Relaxed structures: Te

In pure Te, a fraction x of the Te atoms was replaced by S. Every composition used one cell of 8 atoms, and the atoms and the lattice relaxed.

Te (Pm-3m), relaxed in LAK (VASP):
{"group": "Pm-3m", "cell": {"a": 3.239}, "sites": [["Te", "1b", 0.5, 0.5, 0.5]]}

Te (Pm-3m), relaxed in optB88-vdW (SIESTA):
{"group": "Pm-3m", "cell": {"a": 3.227}, "sites": [["Te", "1b", 0.5, 0.5, 0.5]]}

Te5S3 (Pm-3m), unstable to distortion according to a learned potential, relaxed in optB88-vdW (SIESTA):
{"group": "Pm-3m", "cell": {"a": 6.041}, "sites": [["S", "3c", 0, 0.5, 0.5], ["Te", "1a", 0, 0, 0], ["Te", "1b", 0.5, 0.5, 0.5], ["Te", "3d", 0, 0, 0.5]]}

TeS3 (Im-3m), relaxed in PBE (VASP):
{"group": "Im-3m", "cell": {"a": 5.522}, "sites": [["S", "6b", 0, 0, 0.5], ["Te", "2a", 0, 0, 0]]}

TeS3 (Im-3m), relaxed in optB88-vdW (SIESTA):
{"group": "Im-3m", "cell": {"a": 5.581}, "sites": [["S", "6b", 0, 0, 0.5], ["Te", "2a", 0, 0, 0]]}

S (Pm-3m), relaxed in PBE+D3(BJ) (GPAW):
{"group": "Pm-3m", "cell": {"a": 2.55}, "sites": [["S", "1b", 0.5, 0.5, 0.5]]}

S (Pm-3m), relaxed in LAK (VASP):
{"group": "Pm-3m", "cell": {"a": 2.603}, "sites": [["S", "1b", 0.5, 0.5, 0.5]]}

S (Pm-3m), relaxed in optB88-vdW (SIESTA):
{"group": "Pm-3m", "cell": {"a": 2.618}, "sites": [["S", "1b", 0.5, 0.5, 0.5]]}
